Relaxed structures: Ta3AlC2

The amount of Fe in Ta3AlC2 was varied, by putting it in place of one Al atom in cells of 36 and 24 atoms. In each cell the atoms and the lattice relaxed.

Fe substituting for Al in Ta3AlC2 (P63/mmc), 16.7% Fe, spin-polarized, relaxed in PBE:
{"group": "P-62m", "cell": {"a": 5.381, "c": 19.173}, "sites": [["Al", "1a", 0, 0, 0], ["Al", "2c", "1/3", "2/3", 0], ["Al", "2d", "1/3", "2/3", 0.5], ["C", "6i", 0, 0.3331, 0.1819], ["C", "6i", 0, 0.665, 0.3195], ["Fe", "1b", 0, 0, 0.5], ["Ta", "2e", 0, 0, 0.2513], ["Ta", "4h", "1/3", "2/3", 0.2507], ["Ta", "6i", 0, 0.3305, 0.3843], ["Ta", "6i", 0, 0.6668, 0.1165]]}

Fe substituting for Al in Ta3AlC2 (P63/mmc), 25% Fe, spin-polarized, relaxed in PBE:
{"group": "P-6m2", "cell": {"a": 3.106, "c": 37.951}, "sites": [["Al", "1b", 0, 0, 0.5], ["Al", "2g", 0, 0, 0.2466], ["C", "2h", "1/3", "2/3", 0.1548], ["C", "2h", "1/3", "2/3", 0.3387], ["C", "2i", "2/3", "1/3", 0.0852], ["C", "2i", "2/3", "1/3", 0.4079], ["Fe", "1a", 0, 0, 0], ["Ta", "2g", 0, 0, 0.1202], ["Ta", "2g", 0, 0, 0.3733], ["Ta", "2h", "1/3", "2/3", 0.0515], ["Ta", "2h", "1/3", "2/3", 0.4412], ["Ta", "2i", "2/3", "1/3", 0.1874], ["Ta", "2i", "2/3", "1/3", 0.3054]]}
